Relaxed structures: CoGe2

In CoGe2, every Ge atom was replaced by Mg or Si. Each began in the structure of CoGe2, and the atoms and the lattice relaxed within its symmetry.

CoSi2 (P-3m1), relaxed in PBE (GPAW):
{"group": "P-3m1", "cell": {"a": 2.816, "c": 5.404}, "sites": [["Co", "1a", 0, 0, 0], ["Si", "2d", "1/3", "2/3", 0.3109]]}

CoSi2 (P-3m1), held on the lattice of CoGe2, spin-polarized, relaxed in PBE (GPAW):
{"group": "P-3m1", "cell": {"a": 3.026, "c": 5.612}, "sites": [["Co", "1a", 0, 0, 0], ["Si", "2d", "1/3", "2/3", 0.3004]]}
